Orthorhombic CSi3O8 from first principles

This crystal was modelled from GeSi3O8 (Cmmm; itself made from SiO2 by substitution) by replacing Ge by C.

The geometry is from PBEsol (VASP, 520 eV cutoff) under symmetry constraints. Single-point runs followed with G0W0@PBE (VASP). Values from the machine-learned potential MACE-MPA-0 follow a separate relaxation.

Computing times, on virtual CPUs of a shared server
Method | k-points | One run
PBEsol (VASP) | 6×6×5 | not given
r2SCAN (VASP) | 6×6×5 | not given
PBE0@PBE (GPAW) | 4×4×3 | 4.1 min on 2 CPUs
G0W0@PBE (VASP) | 3×3×2 | not given
MACE-MPA-0 | n/a | 1.3 s on 1 CPU
One run is the wall time to compute the 12-atom cell from scratch, at fixed geometry with those k-points, plus any analysis of its bands, orbitals and charges, which differs between methods.

A machine-learned potential finds that this structure, once disturbed, distorts and gains at least 380 meV per atom. The G0W0@PBE gap is rough, as its k-mesh is coarse. The formation energy's elemental references include diamond-cubic C.

The crystal is orthorhombic (Cmmm). Its primitive cell in fractional coordinates:
a, b, c = 4.168, 4.168, 5.179 Å; α, β, γ = 90°, 90°, 90.3°
O 0.3086 0.6914 0
O 0.1845 0.1845 0.2654
O 0.6914 0.3086 0
O 0.8155 0.8155 0.2654
O 0.3024 0.6976 0.5
O 0.1845 0.1845 0.7346
O 0.6976 0.3024 0.5
O 0.8155 0.8155 0.7346
Si 0.5 0.5 0.2567
Si 0 0 0
Si 0.5 0.5 0.7433
C 0 0 0.5

Band gap (eV): PBEsol gives 2.06, G0W0@PBE gives 4.15
Formation energy (eV/atom): PBEsol gives −1.911, MACE-MPA-0 gives −1.830
Volume per atom (Å³): PBEsol gives 7.50, MACE-MPA-0 gives 7.77
Harmonic-mean electron mass (m_e): PBEsol gives 0.542

In PBEsol the gap is direct; the valence edge is mainly O p; the conduction edge is mainly C s, O p and O s.

At 0 K, PBEsol finds it unstable, with imaginary vibration at the zone centre (down to 653i cm⁻¹).